Crystal record: V2WO8 (P1)

This crystal was derived from V2WO8 (Cm) by rearranging the V and W atoms into a pattern of space group P1.

How was it computed?
We optimised the atoms and lattice with plane-wave r2SCAN in VASP. We then ran the hybrid HSE06 (Quantum ESPRESSO) on the result.

Computing times, on virtual CPUs of a shared Intel Xeon server
Method | k-points | One run
r2SCAN (VASP) | 4×4×2 | not given
r2SCAN (GPAW) | 4×4×2 | 40 min on 8 CPUs
r2SCANh (VASP) | 2×2×1 | not given
HSE06 (Quantum ESPRESSO) | 2×2×1 | not given
One run is the wall time to compute the 22-atom cell from scratch, at fixed geometry with those k-points, plus any analysis of its bands, orbitals and charges, which differs between methods.

The HSE06 k-mesh misses a band edge, which was reached by a step of 0.08 eV along the r2SCAN bands. Spin-orbit coupling is left out of the properties listed below, though the crystal holds W.

Where are the atoms?
Triclinic, P1 (No. 1), with a = 5.370 Å, b = 5.390 Å, c = 9.871 Å, α = 97.5°, β = 96.7°, γ = 94.9°
O (0.295, 0.697, 0.994), (0.790, 0.194, 0.999), (0.989, 0.909, 0.815), (0.501, 0.408, 0.815), (0.177, 0.581, 0.628), (0.751, 0.154, 0.613), (0.913, 0.792, 0.422), (0.394, 0.314, 0.429), (0.102, 0.504, 0.237), (0.614, 0.003, 0.250), (0.802, 0.709, 0.038), (0.299, 0.210, 0.038), (0.246, 0.088, 0.620), (0.666, 0.644, 0.619), (0.093, 0.994, 0.203), (0.596, 0.501, 0.204)
V (0.990, 0.988, 0.991), (0.497, 0.494, 0.988), (0.899, 0.711, 0.245), (0.422, 0.421, 0.628)
W (0.395, 0.220, 0.249), (0.943, 0.914, 0.618)

What is known of its stability?
At 0 K, the machine-learned potential PET-OMat-S finds no imaginary vibration at the zone centre. In r2SCAN another ordering, of space group P1, lies 6 meV/atom lower.

What does the calculation predict?
Method | Band gap (eV) | Formation energy (eV/atom) | Volume per atom (Å³) | Harmonic-mean electron mass (m_e)
r2SCAN | 1.61 | −2.401 | 12.72 | 1.273
HSE06 | 2.53 | n/a | n/a | n/a

In r2SCAN the gap is nearly direct in this ordered cell; the valence edge is mainly O p; the conduction edge is mainly V d. mBJ in the program VASP has no result, as it failed a test of convergence.